Crystal record: Mg6S5Te (P3m1)

Mg6S5Te was derived from Cd6S5Te (P3m1; itself made from CdS by substitution) by replacing Cd by Mg.

Method
The geometry is from PBEsol (VASP, 450 eV cutoff) under symmetry constraints. Values from the machine-learned potential MACE-MPA-0 follow a separate relaxation.

Computing times, on virtual CPUs of a shared server
Method | k-points | One run
PBEsol (VASP) | 8×8×2 | 2.4 min on 1 CPU
MACE-MPA-0 | n/a | under 1 s on 1 CPU
One run is the wall time to compute the 12-atom cell from scratch, at fixed geometry with those k-points, plus any analysis of its bands, orbitals and charges, which differs between methods.

Spin-orbit coupling is left out of the properties listed below, though the crystal holds Te. The formation energy's elemental references include the S8 molecule.

Structure
The crystal is trigonal (P3m1). Its primitive cell in POSCAR format:
Mg6S5Te
1.0
4.1116 0 0
-2.0558 3.5608 0
0 0 19.7209
S Mg Te
5 6 1
Direct
0 0 0.3016
0.6667 0.3333 0.1424
0 0 0.6198
0.6667 0.3333 0.4607
0.6667 0.3333 0.7789
0 0 0.1774
0.6667 0.3333 0.0181
0 0 0.4955
0.6667 0.3333 0.3364
0 0 0.8134
0.6667 0.3333 0.6546
0 0 0.9551

Stability
At 0 K, MACE-MPA-0 finds no imaginary vibration in a supercell of 48 atoms.

Properties
Property | Method and value
Band gap (eV) | PBEsol gives 1.22
Formation energy (eV/atom) | PBEsol gives −1.291, MACE-MPA-0 gives −1.310
Volume per atom (Å³) | PBEsol gives 24.06, MACE-MPA-0 gives 24.94
Bulk modulus (GPa) | MACE-MPA-0 gives 49
Harmonic-mean electron mass (m_e) | PBEsol gives 0.248
Harmonic-mean hole mass (m_e) | PBEsol gives 0.45

In PBEsol the gap is direct; the valence edge is mainly Te p; the conduction edge is mainly S s and Mg s.